Relaxed structures: ScB2

In ScB2, one B atom in 16 was replaced by C, P or Ga. All runs used one cell of 24 atoms, in which the atoms and the lattice relaxed.

ScB2 (P6/mmm), relaxed in SOGGA11 (VASP):
{"group": "P6/mmm", "cell": {"a": 3.173, "c": 3.597}, "sites": [["B", "2d", "1/3", "2/3", 0.5], ["Sc", "1a", 0, 0, 0]]}

ScB2 (P6/mmm), relaxed in HSE06 (our DFT code):
{"group": "P6/mmm", "cell": {"a": 3.137, "c": 3.51}, "sites": [["B", "2d", "1/3", "2/3", 0.5], ["Sc", "1a", 0, 0, 0]]}

C substituting for B in ScB2 (P6/mmm), 1 in 16, relaxed in r2SCAN (our DFT code):
{"group": "P-6m2", "cell": {"a": 6.233, "c": 7.059}, "sites": [["B", "1b", 0, 0, 0.5], ["B", "1e", "2/3", "1/3", 0], ["B", "1f", "2/3", "1/3", 0.5], ["B", "3j", 0.1639, 0.3279, 0], ["B", "3j", 0.5016, 0.0032, 0], ["B", "3k", 0.1666, 0.3331, 0.5], ["B", "3k", 0.5005, 0.001, 0.5], ["C", "1a", 0, 0, 0], ["Sc", "2h", "1/3", "2/3", 0.2513], ["Sc", "6n", 0.3317, 0.1659, 0.2509]]}

C substituting for B in ScB2 (P6/mmm), 1 in 16, relaxed in PBEsol (our DFT code):
{"group": "P-6m2", "cell": {"a": 6.2, "c": 6.976}, "sites": [["B", "1b", 0, 0, 0.5], ["B", "1e", "2/3", "1/3", 0], ["B", "1f", "2/3", "1/3", 0.5], ["B", "3j", 0.1634, 0.3268, 0], ["B", "3j", 0.5014, 0.0027, 0], ["B", "3k", 0.1666, 0.3333, 0.5], ["B", "3k", 0.5005, 0.001, 0.5], ["C", "1a", 0, 0, 0], ["Sc", "2h", "1/3", "2/3", 0.251], ["Sc", "6n", 0.3316, 0.1658, 0.2507]]}

C substituting for B in ScB2 (P6/mmm), 1 in 16, relaxed in SOGGA11 (VASP):
{"group": "P-6m2", "cell": {"a": 6.291, "c": 7.196}, "sites": [["B", "1b", 0, 0, 0.5], ["B", "1e", "2/3", "1/3", 0], ["B", "1f", "2/3", "1/3", 0.5], ["B", "3j", 0.1644, 0.3288, 0], ["B", "3j", 0.5018, 0.0037, 0], ["B", "3k", 0.1666, 0.3331, 0.5], ["B", "3k", 0.5006, 0.0012, 0.5], ["C", "1a", 0, 0, 0], ["Sc", "2h", "1/3", "2/3", 0.2516], ["Sc", "6n", 0.3308, 0.1654, 0.2503]]}

C substituting for B in ScB2 (P6/mmm), 1 in 16, relaxed in HSE06 (our DFT code):
{"group": "P-6m2", "cell": {"a": 6.22, "c": 7.026}, "sites": [["B", "1b", 0, 0, 0.5], ["B", "1e", "2/3", "1/3", 0], ["B", "1f", "2/3", "1/3", 0.5], ["B", "3j", 0.1637, 0.3275, 0], ["B", "3j", 0.5016, 0.0033, 0], ["B", "3k", 0.1665, 0.3331, 0.5], ["B", "3k", 0.5005, 0.0011, 0.5], ["C", "1a", 0, 0, 0], ["Sc", "2h", "1/3", "2/3", 0.2514], ["Sc", "6n", 0.3317, 0.1659, 0.2509]]}

P substituting for B in ScB2 (P6/mmm), 1 in 16, relaxed in r2SCAN (our DFT code):
{"group": "P-6m2", "cell": {"a": 6.324, "c": 7.143}, "sites": [["B", "1b", 0, 0, 0.5], ["B", "1e", "2/3", "1/3", 0], ["B", "1f", "2/3", "1/3", 0.5], ["B", "3j", 0.1775, 0.3549, 0], ["B", "3j", 0.5006, 0.0012, 0], ["B", "3k", 0.001, 0.5005, 0.5], ["B", "3k", 0.1664, 0.3328, 0.5], ["P", "1a", 0, 0, 0], ["Sc", "2h", "1/3", "2/3", 0.2553], ["Sc", "6n", 0.3395, 0.1698, 0.2566]]}

P substituting for B in ScB2 (P6/mmm), 1 in 16, relaxed in PBEsol (our DFT code):
{"group": "P-6m2", "cell": {"a": 6.293, "c": 7.05}, "sites": [["B", "1b", 0, 0, 0.5], ["B", "1e", "2/3", "1/3", 0], ["B", "1f", "2/3", "1/3", 0.5], ["B", "3j", 0.1775, 0.355, 0], ["B", "3j", 0.5008, 0.0016, 0], ["B", "3k", 0.0008, 0.5004, 0.5], ["B", "3k", 0.1665, 0.3329, 0.5], ["P", "1a", 0, 0, 0], ["Sc", "2h", "1/3", "2/3", 0.255], ["Sc", "6n", 0.3392, 0.1696, 0.2561]]}

P substituting for B in ScB2 (P6/mmm), 1 in 16, relaxed in SOGGA11 (VASP):
{"group": "P-6m2", "cell": {"a": 6.383, "c": 7.302}, "sites": [["B", "1b", 0, 0, 0.5], ["B", "1e", "2/3", "1/3", 0], ["B", "1f", "2/3", "1/3", 0.5], ["B", "3j", 0.1784, 0.3568, 0], ["B", "3j", 0.5003, 0.0006, 0], ["B", "3k", 0.0009, 0.5005, 0.5], ["B", "3k", 0.1664, 0.3327, 0.5], ["P", "1a", 0, 0, 0], ["Sc", "2h", "1/3", "2/3", 0.2559], ["Sc", "6n", 0.3391, 0.1696, 0.2568]]}

P substituting for B in ScB2 (P6/mmm), 1 in 16, relaxed in HSE06 (our DFT code):
{"group": "P-6m2", "cell": {"a": 6.312, "c": 7.106}, "sites": [["B", "1b", 0, 0, 0.5], ["B", "1e", "2/3", "1/3", 0], ["B", "1f", "2/3", "1/3", 0.5], ["B", "3j", 0.1774, 0.3548, 0], ["B", "3j", 0.5007, 0.0015, 0], ["B", "3k", 0.0011, 0.5005, 0.5], ["B", "3k", 0.1664, 0.3328, 0.5], ["P", "1a", 0, 0, 0], ["Sc", "2h", "1/3", "2/3", 0.2551], ["Sc", "6n", 0.3396, 0.1698, 0.2566]]}

Ga substituting for B in ScB2 (P6/mmm), 1 in 16, relaxed in r2SCAN (our DFT code):
{"group": "P-6m2", "cell": {"a": 6.403, "c": 7.128}, "sites": [["B", "1b", 0, 0, 0.5], ["B", "1e", "2/3", "1/3", 0], ["B", "1f", "2/3", "1/3", 0.5], ["B", "3j", 0.0041, 0.502, 0], ["B", "3j", 0.1811, 0.3621, 0], ["B", "3k", 0.0024, 0.5012, 0.5], ["B", "3k", 0.1663, 0.3327, 0.5], ["Ga", "1a", 0, 0, 0], ["Sc", "2h", "1/3", "2/3", 0.2537], ["Sc", "6n", 0.3428, 0.1714, 0.2559]]}

Ga substituting for B in ScB2 (P6/mmm), 1 in 16, relaxed in PBEsol (our DFT code):
{"group": "P-6m2", "cell": {"a": 6.367, "c": 7.044}, "sites": [["B", "1b", 0, 0, 0.5], ["B", "1e", "2/3", "1/3", 0], ["B", "1f", "2/3", "1/3", 0.5], ["B", "3j", 0.0024, 0.5012, 0], ["B", "3j", 0.1815, 0.363, 0], ["B", "3k", 0.0023, 0.5011, 0.5], ["B", "3k", 0.1663, 0.3326, 0.5], ["Ga", "1a", 0, 0, 0], ["Sc", "2h", "1/3", "2/3", 0.254], ["Sc", "6n", 0.343, 0.1715, 0.2562]]}

Ga substituting for B in ScB2 (P6/mmm), 1 in 16, relaxed in SOGGA11 (VASP):
{"group": "P-6m2", "cell": {"a": 6.47, "c": 7.279}, "sites": [["B", "1b", 0, 0, 0.5], ["B", "1e", "2/3", "1/3", 0], ["B", "1f", "2/3", "1/3", 0.5], ["B", "3j", 0.006, 0.503, 0], ["B", "3j", 0.1818, 0.3637, 0], ["B", "3k", 0.0023, 0.5012, 0.5], ["B", "3k", 0.1663, 0.3326, 0.5], ["Ga", "1a", 0, 0, 0], ["Sc", "2h", "1/3", "2/3", 0.2545], ["Sc", "6n", 0.3425, 0.1713, 0.2561]]}

Ga substituting for B in ScB2 (P6/mmm), 1 in 16, relaxed in HSE06 (our DFT code):
{"group": "P-6m2", "cell": {"a": 6.395, "c": 7.095}, "sites": [["B", "1b", 0, 0, 0.5], ["B", "1e", "2/3", "1/3", 0], ["B", "1f", "2/3", "1/3", 0.5], ["B", "3j", 0.0042, 0.5021, 0], ["B", "3j", 0.181, 0.362, 0], ["B", "3k", 0.0026, 0.5013, 0.5], ["B", "3k", 0.1664, 0.3328, 0.5], ["Ga", "1a", 0, 0, 0], ["Sc", "2h", "1/3", "2/3", 0.2531], ["Sc", "6n", 0.3432, 0.1716, 0.2559]]}
